Ga6Si5 (R-3c)

This crystal was modelled from Al6Ge5 (R-3c) by replacing Ge by Si, then replacing Al by Ga.

Method
r2SCAN: meta-GGA DFT, gave the structure
HSE06: hybrid DFT, relaxed for itself
PBEsol: plane-wave DFT, relaxed for itself
PET-MAD-S 1.6: machine-learned potential, relaxed for itself

Computing times, on virtual CPUs of a shared Intel Xeon server
Method | k-points | One run
r2SCAN | 4×4×4 | 84 s on 1 CPU
PBEsol | 4×4×4 | 46 s on 1 CPU
r2SCAN+D3(BJ)-ATM | 4×4×4 | 48 s on 2 CPUs
HSE06 | 4×4×4 | 76 s on 8 CPUs
PET-MAD-S 1.6 | n/a | under 1 s on 1 CPU
One run is the wall time to compute the 22-atom cell from scratch, at fixed geometry with those k-points, plus any analysis of its bands, orbitals and charges, which differs between methods.

Structure
{"space_group": "R-3c (No. 167, hexagonal axes)", "abc_angstrom": [11.27, 11.27, 11.331], "angles": [90, 90, 120], "sites": [["Ga", "36f", 0.2387, 0.0788, 0.0928], ["Si", "12c", 0, 0, 0.1467], ["Si", "18e", 0, 0.3554, 0.25]]}

Properties
Band gap (eV): r2SCAN gives 0.51, HSE06 gives 0.72, PBEsol gives 0.28
Formation energy (eV/atom): r2SCAN gives 0.149, HSE06 gives 0.145, PBEsol gives 0.113, PET-MAD-S 1.6 gives 0.170
Volume per atom (Å³): r2SCAN gives 18.88, HSE06 gives 18.97, PBEsol gives 18.64, PET-MAD-S 1.6 gives 18.93
Bulk modulus (GPa): HSE06 gives 80, PBEsol gives 78, PET-MAD-S 1.6 gives 77
Harmonic-mean electron mass (m_e): HSE06 gives 0.178
Harmonic-mean hole mass (m_e): r2SCAN gives 0.20, HSE06 gives 0.20
Shear modulus (GPa): HSE06 gives 58, PBEsol gives 51, PET-MAD-S 1.6 gives 48
Debye temperature from elasticity (K): HSE06 gives 446, PBEsol gives 419, PET-MAD-S 1.6 gives 406

In r2SCAN the gap is indirect; the valence edge is mainly Si p and Ga p; the conduction edge is mainly Ga p and Ga s.

Stability
At 0 K, r2SCAN finds no imaginary vibration at the zone centre. In r2SCAN it is unstable against its elements.